Relaxed structures: InGaNSb

Films of InGaNSb with (11-20) faces were cut to different thicknesses. Each has the bulk's composition, and bare surfaces. Indices refer to the conventional cell of the ordered crystal (R3m). The in-plane lattice was held at the bulk's, and all atoms relaxed.

InGaNSb (R3m), relaxed in PBEsol (VASP):
{"group": "R3m", "cell": {"a": 3.877, "c": 19.77}, "sites": [["Ga", "3a", 0, 0, 0.0228], ["In", "3a", 0, 0, 0.4811], ["N", "3a", 0, 0, 0.1203], ["Sb", "3a", 0, 0, 0.6259]]}

InGaNSb (R3m), relaxed in PW91 (SIESTA):
{"group": "R3m", "cell": {"a": 3.982, "c": 20.07}, "sites": [["Ga", "3a", 0, 0, 0.0219], ["In", "3a", 0, 0, 0.4814], ["N", "3a", 0, 0, 0.12], ["Sb", "3a", 0, 0, 0.6267]]}

The (11-20) surface of InGaNSb (R3m), 3.9 Å film, relaxed in PBEsol (VASP):
8
Lattice="6.9599 0.0049 0 -2.1642 6.3569 0 0 0 14.9398" pbc="T T F"
Sb -0.905 5.338 5.89
N 3.861 2.349 7.012
In 3.395 0.321 7.157
Ga 5.521 3.129 7.263
Ga 4.439 6.307 7.677
In 2.313 3.499 7.783
N 2.779 5.527 7.928
Sb 0.177 2.159 9.049

The (11-20) surface of InGaNSb (R3m), 3.9 Å film, relaxed in PW91 (SIESTA):
8
Lattice="7.0738 -0.0203 0 -2.2227 6.5289 0 0 0 14.9398" pbc="T T F"
Sb -0.951 5.487 5.87
N 3.908 2.393 6.957
In 3.468 0.311 7.154
Ga 5.602 3.189 7.244
Ga 4.491 6.453 7.696
In 2.356 3.576 7.786
N 2.797 5.657 7.983
Sb 0.16 2.223 9.069

The (11-20) surface of InGaNSb (R3m), 5.8 Å film, relaxed in PBEsol (VASP):
12
Lattice="6.9599 0.0049 0 -2.1642 6.3569 0 0 0 16.8795" pbc="T T F"
Sb -1.213 5.651 5.996
N 3.808 2.314 6.749
Ga 5.454 3.149 6.664
In 3.549 0.225 6.885
Sb 0.196 2.264 8.44
In 2.788 3.278 8.44
N 2.676 5.524 8.44
Ga 4.595 6.021 8.44
In 3.549 0.225 9.995
N 3.808 2.314 10.13
Ga 5.454 3.149 10.215
Sb -1.213 5.651 10.883

The (11-20) surface of InGaNSb (R3m), 5.8 Å film, relaxed in PW91 (SIESTA):
12
Lattice="7.0738 -0.0203 0 -2.2227 6.5289 0 0 0 16.8795" pbc="T T F"
Sb -1.249 5.786 5.949
Ga 5.525 3.208 6.623
N 3.836 2.364 6.687
In 3.622 0.219 6.845
Sb 0.175 2.332 8.44
In 2.823 3.348 8.44
N 2.712 5.655 8.44
Ga 4.676 6.179 8.44
In 3.622 0.219 10.035
N 3.836 2.364 10.193
Ga 5.525 3.208 10.256
Sb -1.249 5.786 10.93

The (11-20) surface of InGaNSb (R3m), 7.8 Å film, relaxed in PBEsol (VASP):
16
Lattice="6.9599 0.0049 0 -2.1642 6.3569 0 0 0 18.8193" pbc="T T F"
Sb -1.18 5.603 5.786
Ga 5.435 3.21 6.801
In 3.408 0.217 7.044
N 3.818 2.306 6.979
Ga 4.52 6.107 8.106
N 2.665 5.564 8.39
In 2.787 3.327 8.539
Sb 0.127 2.293 8.581
Sb -0.955 5.471 10.238
In 3.869 0.148 10.281
N 3.747 2.386 10.429
Ga 5.602 2.929 10.713
In 2.326 3.395 11.775
N 2.736 5.485 11.84
Ga 6.517 0.032 12.018
Sb -0.097 2.425 13.034

The (11-20) surface of InGaNSb (R3m), 7.8 Å film, relaxed in PW91 (SIESTA):
16
Lattice="7.0738 -0.0203 0 -2.2227 6.5289 0 0 0 18.8193" pbc="T T F"
Sb -1.219 5.752 5.74
Ga 5.507 3.269 6.722
N 3.839 2.366 6.863
In 3.5 0.211 6.985
Ga 4.591 6.256 8.105
N 2.693 5.692 8.388
Sb 0.106 2.354 8.531
In 2.813 3.389 8.489
In 3.924 0.124 10.331
Sb -1.005 5.618 10.288
N 3.804 2.428 10.431
Ga 5.702 2.991 10.715
In 2.388 3.475 11.834
N 2.728 5.63 11.956
Ga 6.619 0.004 12.098
Sb -0.107 2.487 13.08

The (11-20) surface of InGaNSb (R3m), 9.7 Å film, relaxed in PBEsol (VASP):
20
Lattice="6.9599 0.0049 0 -2.1642 6.3569 0 0 0 20.759" pbc="T T F"
Sb -1.252 5.669 5.877
Ga 5.339 3.202 6.653
N 3.761 2.294 6.972
In 3.406 0.206 7.104
Ga 4.516 6.112 8.236
Sb 0.138 2.325 8.32
N 2.653 5.557 8.529
In 2.768 3.297 8.592
In 3.96 0.137 10.38
N 3.779 2.406 10.38
Ga 5.63 2.97 10.38
Sb -0.993 5.556 10.38
In 2.768 3.297 12.167
N 2.653 5.557 12.23
Sb 0.138 2.325 12.439
Ga 4.516 6.112 12.523
In 3.406 0.206 13.655
N 3.761 2.294 13.787
Ga 5.339 3.202 14.107
Sb -1.252 5.669 14.882

The (11-20) surface of InGaNSb (R3m), 9.7 Å film, relaxed in PW91 (SIESTA):
20
Lattice="7.0738 -0.0203 0 -2.2227 6.5289 0 0 0 20.759" pbc="T T F"
Sb -1.285 5.804 5.786
Ga 5.411 3.263 6.569
N 3.78 2.354 6.851
In 3.486 0.205 7.014
Ga 4.588 6.267 8.187
Sb 0.114 2.387 8.276
In 2.8 3.363 8.542
N 2.686 5.688 8.486
In 4.022 0.112 10.38
N 3.824 2.451 10.38
Ga 5.715 3.037 10.38
Sb -1.035 5.697 10.38
In 2.8 3.363 12.217
N 2.686 5.688 12.273
Sb 0.114 2.387 12.484
Ga 4.588 6.267 12.572
In 3.486 0.205 13.745
N 3.78 2.354 13.908
Ga 5.411 3.263 14.19
Sb -1.285 5.804 14.973
